Relaxed structures: Ge3Si3N8

Shear strain was applied to Ge3Si3N8 between [100] and [010]. The strain is the decrease of the right angle between them, in hundredths of a radian. Indices refer to the conventional cell of the ordered crystal (Pm). On the hexagonal axes of the simpler crystal in which Si and Ge aren't told apart, [010] is of the type <0001> and [100] is of the type <11-20>. Only the atoms relaxed in the strained cells.

Ge3Si3N8 (Pm), +1.5% shear strain between [100] and [010], relaxed in PBEsol (Quantum ESPRESSO):
14
Lattice="7.8249 0.0587 -0.0001 -0.0225 -2.9953 0 -3.9576 -0.0297 -6.8104" pbc="T T T"
N -1.494 -1.525 -6.539
Si -1.459 -0.028 -5.601
Ge 1.605 -2.97 -5.179
N 2.544 -1.478 -4.716
N 4.95 0.021 -4.557
N -0.087 -0.007 -4.526
Si 4.146 -1.472 -4.047
Si -0.295 -2.991 -2.805
N -1.052 -1.489 -2.333
N 3.89 -1.467 -2.333
N 1.302 0.009 -2.072
Ge 2.213 -1.494 -1.581
Ge 5.322 -1.439 -1.201
N 5.34 -2.938 -0.185

Ge3Si3N8 (Pm), +3% shear strain between [100] and [010], relaxed in PBEsol (Quantum ESPRESSO):
14
Lattice="7.8249 0.1174 -0.0001 -0.0449 -2.9953 0 -3.9576 -0.0594 -6.8104" pbc="T T T"
N -1.506 -1.553 -6.539
Si -1.461 -0.056 -5.601
Ge 1.582 -2.944 -5.178
N 2.532 -1.458 -4.714
N 4.949 0.043 -4.557
N -0.088 -0.014 -4.527
Si 4.134 -1.447 -4.047
Si -0.317 -2.987 -2.806
N -1.062 -1.48 -2.333
N 3.88 -1.436 -2.333
N 1.303 0.019 -2.073
Ge 2.202 -1.49 -1.581
Ge 5.312 -1.381 -1.2
N 5.321 -2.88 -0.184

Ge3Si3N8 (Pm), +4.5% shear strain between [100] and [010], relaxed in PBEsol (Quantum ESPRESSO):
14
Lattice="7.8249 0.1761 -0.0001 -0.0674 -2.9953 0 -3.9576 -0.0891 -6.8104" pbc="T T T"
N -1.52 -1.58 -6.54
Si -1.463 -0.084 -5.601
Ge 1.558 -2.919 -5.177
N 2.519 -1.438 -4.712
N 4.947 0.064 -4.558
N -0.09 -0.021 -4.528
Si 4.122 -1.422 -4.047
Si -0.339 -2.983 -2.806
N -1.072 -1.471 -2.333
N 3.87 -1.405 -2.332
N 1.304 0.028 -2.074
Ge 2.192 -1.487 -1.582
Ge 5.302 -1.322 -1.2
N 5.303 -2.822 -0.184
